Relaxed structures: CaZnAsI

In CaZnAsI, every Ca atom was replaced by Mg, Sr or Ba. Each began in the structure of CaZnAsI, and the atoms and the lattice relaxed within its symmetry.

CaZnAsI (R-3m), relaxed in rVV10 (our DFT code):
{"group": "R-3m", "cell": {"a": 4.274, "c": 42.521}, "sites": [["As", "6c", 0, 0, 0.3736], ["Ca", "6c", 0, 0, 0.0822], ["I", "6c", 0, 0, 0.2067], ["Zn", "6c", 0, 0, 0.3116]]}

CaZnAsI (R-3m), relaxed in PBEsol+D3(BJ) (SIESTA):
{"group": "R-3m", "cell": {"a": 4.121, "c": 40.846}, "sites": [["As", "6c", 0, 0, 0.3739], ["Ca", "6c", 0, 0, 0.0828], ["I", "6c", 0, 0, 0.2047], ["Zn", "6c", 0, 0, 0.3117]]}

MgZnAsI (R-3m), relaxed in rVV10 (our DFT code):
{"group": "R-3m", "cell": {"a": 4.139, "c": 40.998}, "sites": [["As", "6c", 0, 0, 0.377], ["I", "6c", 0, 0, 0.209], ["Mg", "6c", 0, 0, 0.0826], ["Zn", "6c", 0, 0, 0.3128]]}

MgZnAsI (R-3m), relaxed in r2SCAN+D3(BJ) (our DFT code):
{"group": "R-3m", "cell": {"a": 4.061, "c": 40.739}, "sites": [["As", "6c", 0, 0, 0.3757], ["I", "6c", 0, 0, 0.2106], ["Mg", "6c", 0, 0, 0.0811], ["Zn", "6c", 0, 0, 0.3128]]}

SrZnAsI (R-3m), relaxed in rVV10 (our DFT code):
{"group": "R-3m", "cell": {"a": 4.392, "c": 43.797}, "sites": [["As", "6c", 0, 0, 0.3714], ["I", "6c", 0, 0, 0.2049], ["Sr", "6c", 0, 0, 0.0823], ["Zn", "6c", 0, 0, 0.3116]]}

BaZnAsI (R-3m), relaxed in rVV10 (our DFT code):
{"group": "R-3m", "cell": {"a": 4.521, "c": 45.155}, "sites": [["As", "6c", 0, 0, 0.3695], ["Ba", "6c", 0, 0, 0.0824], ["I", "6c", 0, 0, 0.2029], ["Zn", "6c", 0, 0, 0.3119]]}

BaZnAsI (R-3m), relaxed in r2SCAN+D3(BJ) (our DFT code):
{"group": "R-3m", "cell": {"a": 4.427, "c": 45.653}, "sites": [["As", "6c", 0, 0, 0.3685], ["Ba", "6c", 0, 0, 0.081], ["I", "6c", 0, 0, 0.2046], ["Zn", "6c", 0, 0, 0.3128]]}

BaZnAsI (R-3m), relaxed in PBEsol+D3(BJ) (SIESTA):
{"group": "R-3m", "cell": {"a": 4.304, "c": 43.937}, "sites": [["As", "6c", 0, 0, 0.3697], ["Ba", "6c", 0, 0, 0.0829], ["I", "6c", 0, 0, 0.2009], ["Zn", "6c", 0, 0, 0.312]]}

SrZnAsI (R-3m), held on the lattice of CaZnAsI, relaxed in HSE06+D3 (VASP):
{"group": "R-3m", "cell": {"a": 4.223, "c": 43.159}, "sites": [["As", "6c", 0, 0, 0.3714], ["I", "6c", 0, 0, 0.204], ["Sr", "6c", 0, 0, 0.0825], ["Zn", "6c", 0, 0, 0.312]]}

SrZnAsI (R-3m), held on the lattice of CaZnAsI, relaxed in rVV10 (our DFT code):
{"group": "R-3m", "cell": {"a": 4.274, "c": 42.521}, "sites": [["As", "6c", 0, 0, 0.3725], ["I", "6c", 0, 0, 0.2022], ["Sr", "6c", 0, 0, 0.0837], ["Zn", "6c", 0, 0, 0.3113]]}

SrZnAsI (R-3m), held on the lattice of CaZnAsI, relaxed in r2SCAN+D3(BJ) (our DFT code):
{"group": "R-3m", "cell": {"a": 4.201, "c": 42.521}, "sites": [["As", "6c", 0, 0, 0.3716], ["I", "6c", 0, 0, 0.203], ["Sr", "6c", 0, 0, 0.0828], ["Zn", "6c", 0, 0, 0.3118]]}
